Relaxed structures: Mo4S3Se3Te2

One point defect at a time was put into Mo4S3Se3Te2: Se vacancy (site 2 of 3); Te-on-Se antisite (site 3 of 3); Te vacancy (site 1 of 2). The perfect cell has 24 atoms. Its lattice was held, and the atoms relaxed.

Mo4S3Se3Te2 (Pm), relaxed in r2SCAN+D3(BJ) (VASP):
{"group": "Pm", "cell": {"a": 5.724, "b": 3.305, "c": 12.999, "beta": 90.02}, "sites": [["Mo", "1a", 0.5041, 0, 0.7622], ["Mo", "1a", 0.8333, 0, 0.2515], ["Mo", "1b", 0.3331, 0.5, 0.2512], ["Mo", "1b", 0.9963, 0.5, 0.762], ["S", "1a", 0.4996, 0, 0.3665], ["S", "1a", 0.8339, 0, 0.8758], ["S", "1b", 0.0002, 0.5, 0.3665], ["Se", "1a", 0.5004, 0, 0.1229], ["Se", "1b", 0.3333, 0.5, 0.8881], ["Se", "1b", 0.999, 0.5, 0.1227], ["Te", "1a", 0.8338, 0, 0.6137], ["Te", "1b", 0.3331, 0.5, 0.6169]]}

Mo4S3Se3Te2 (Pm), relaxed in PBE+D3(BJ) (GPAW):
{"group": "Pm", "cell": {"a": 5.674, "b": 3.277, "c": 12.675, "beta": 90.01}, "sites": [["Mo", "1a", 0.5041, 0, 0.7616], ["Mo", "1a", 0.8333, 0, 0.2528], ["Mo", "1b", 0.333, 0.5, 0.2523], ["Mo", "1b", 0.9964, 0.5, 0.7615], ["S", "1a", 0.4995, 0, 0.3715], ["S", "1a", 0.8339, 0, 0.8793], ["S", "1b", 0.0003, 0.5, 0.3716], ["Se", "1a", 0.5007, 0, 0.1193], ["Se", "1b", 0.3333, 0.5, 0.8917], ["Se", "1b", 0.9988, 0.5, 0.119], ["Te", "1a", 0.8338, 0, 0.6082], ["Te", "1b", 0.333, 0.5, 0.6112]]}

A neutral Se vacancy (site 2 of 3) in Mo4S3Se3Te2 (Pm), 24-atom cell, relaxed in r2SCAN+D3(BJ) (VASP):
23
Lattice="-5.7236 3.3053 -0.0006 5.7236 3.3053 0.0006 -0.002 3.3053 -12.9988" pbc="T T T"
Se 1.898 6.611 -11.552
S -0.959 4.963 -11.394
S -0.959 8.258 -11.394
Mo 0.02 3.305 -9.922
Mo 2.854 4.901 -9.923
Mo -2.87 5.015 -9.924
Mo -0.029 6.611 -9.941
Te 1.924 6.611 -8.072
Te 1.894 3.305 -8.017
Te -0.973 4.939 -8.028
Te 4.751 4.977 -8.028
S 0.006 3.305 -4.737
S -2.857 4.96 -4.74
S 2.867 4.956 -4.74
S 0.004 6.611 -4.74
Mo -0.948 1.653 -3.241
Mo -3.811 3.305 -3.246
Mo 1.912 3.305 -3.237
Mo -0.948 4.958 -3.241
Se 0.001 3.305 -1.567
Se -2.856 4.952 -1.571
Se 2.867 4.964 -1.571
Se 0.008 6.611 -1.567

A neutral Se vacancy (site 2 of 3) in Mo4S3Se3Te2 (Pm), 24-atom cell, relaxed in PBE+D3(BJ) (GPAW):
23
Lattice="-5.6739 3.277 -0.0004 5.6739 3.277 0.0004 -0.0015 3.277 -12.6754" pbc="T T T"
Se 1.884 6.554 -11.309
S -0.951 4.918 -11.154
S -0.951 8.189 -11.154
Mo 0.026 3.277 -9.67
Mo 2.828 4.857 -9.668
Mo -2.846 4.974 -9.668
Mo -0.028 6.554 -9.689
Te -0.961 4.897 -7.759
Te 4.712 4.934 -7.759
Te 1.907 6.554 -7.8
Te 1.88 3.277 -7.737
S 0.005 3.277 -4.687
S -2.833 4.918 -4.691
S 2.841 4.913 -4.691
S 0.003 6.554 -4.691
Mo -0.941 1.638 -3.18
Mo -3.779 3.277 -3.186
Mo 1.895 3.277 -3.176
Mo -0.941 4.916 -3.18
Se 0 3.277 -1.486
Se -2.832 4.908 -1.491
Se 2.842 4.922 -1.491
Se 0.008 6.554 -1.486

A neutral Te-on-Se antisite (site 3 of 3) in Mo4S3Se3Te2 (Pm), 24-atom cell, relaxed in r2SCAN+D3(BJ) (VASP):
24
Lattice="-5.7236 3.3053 -0.0006 5.7236 3.3053 0.0006 -0.002 3.3053 -12.9988" pbc="T T T"
Se -3.84 6.618 -11.512
Se 1.883 6.603 -11.511
S -0.966 4.958 -11.354
S -0.97 8.263 -11.359
Mo -0.042 3.302 -9.875
Mo -2.857 4.958 -9.885
Mo 2.87 4.958 -9.877
Mo -0.042 6.613 -9.875
Te 1.889 3.304 -7.993
Te -0.971 4.958 -7.954
Te 1.889 6.612 -7.993
Te 4.753 4.958 -7.946
S 0.014 3.313 -4.817
S -2.841 4.958 -4.815
S 2.876 4.958 -4.781
S 0.014 6.602 -4.817
Mo -0.914 1.653 -3.324
Mo -3.811 3.324 -3.317
Mo 1.912 3.287 -3.316
Mo -0.938 4.958 -3.313
Se 0.013 3.305 -1.642
Se -2.844 4.958 -1.642
Se 0.013 6.61 -1.642
Te 2.888 4.958 -1.426

A neutral Te-on-Se antisite (site 3 of 3) in Mo4S3Se3Te2 (Pm), 24-atom cell, relaxed in PBE+D3(BJ) (GPAW):
24
Lattice="-5.6739 3.277 -0.0004 5.6739 3.277 0.0004 -0.0015 3.277 -12.6754" pbc="T T T"
Se 1.866 6.544 -11.276
Se -3.808 6.564 -11.277
S -0.957 4.915 -11.122
S -0.962 8.192 -11.129
Mo -0.042 3.273 -9.63
Mo -2.834 4.915 -9.638
Mo 2.846 4.915 -9.628
Mo -0.042 6.558 -9.63
Te 1.873 3.275 -7.728
Te -0.962 4.915 -7.693
Te 4.713 4.915 -7.683
Te 1.873 6.556 -7.728
S 0.014 3.286 -4.754
S -2.817 4.915 -4.752
S 0.014 6.545 -4.754
S 2.851 4.915 -4.723
Mo -0.906 1.638 -3.252
Mo -3.777 3.294 -3.244
Mo 1.897 3.26 -3.243
Mo -0.93 4.915 -3.238
Se 0.012 3.277 -1.547
Se -2.818 4.915 -1.548
Se 0.012 6.554 -1.547
Te 2.867 4.915 -1.341

A neutral Te vacancy (site 1 of 2) in Mo4S3Se3Te2 (Pm), 24-atom cell, relaxed in r2SCAN+D3(BJ) (VASP):
23
Lattice="-5.7236 3.3053 -0.0006 5.7236 3.3053 0.0006 -0.002 3.3053 -12.9988" pbc="T T T"
Se -3.825 6.611 -11.592
Se 1.949 6.611 -11.506
S -0.979 4.916 -11.349
S -0.979 8.305 -11.349
Mo 0.062 3.305 -9.895
Mo 2.839 4.875 -9.9
Mo -2.885 5.041 -9.901
Mo -0.027 6.611 -9.904
Te 4.773 4.949 -7.973
Te -0.951 4.967 -7.974
Te 1.898 6.611 -8.018
S 0.007 3.305 -4.779
S -2.864 4.961 -4.778
S 2.859 4.955 -4.778
S 0.003 6.611 -4.778
Mo -0.953 1.653 -3.285
Mo -3.815 3.305 -3.28
Mo 1.909 3.305 -3.276
Mo -0.953 4.957 -3.285
Se -0.004 3.305 -1.607
Se -2.856 4.957 -1.611
Se 2.867 4.958 -1.611
Se -0.004 6.611 -1.611

A neutral Te vacancy (site 1 of 2) in Mo4S3Se3Te2 (Pm), 24-atom cell, relaxed in PBE+D3(BJ) (GPAW):
23
Lattice="-5.6739 3.277 -0.0004 5.6739 3.277 0.0004 -0.0015 3.277 -12.6754" pbc="T T T"
Se -3.791 6.554 -11.351
Se 1.932 6.554 -11.267
S -0.971 4.873 -11.11
S -0.971 8.235 -11.11
Mo -0.027 6.554 -9.655
Mo 0.063 3.277 -9.641
Mo 2.813 4.833 -9.644
Mo -2.861 4.998 -9.644
Te 1.881 6.554 -7.751
Te -0.943 4.923 -7.71
Te 4.731 4.908 -7.709
S 0.009 3.277 -4.717
S -2.84 4.919 -4.716
S 2.834 4.912 -4.716
S 0.004 6.554 -4.715
Mo -0.943 1.64 -3.211
Mo -3.781 3.277 -3.206
Mo 1.892 3.277 -3.201
Mo -0.943 4.914 -3.211
Se -0.004 3.277 -1.513
Se -2.829 4.915 -1.519
Se 2.845 4.916 -1.519
Se -0.005 6.554 -1.519
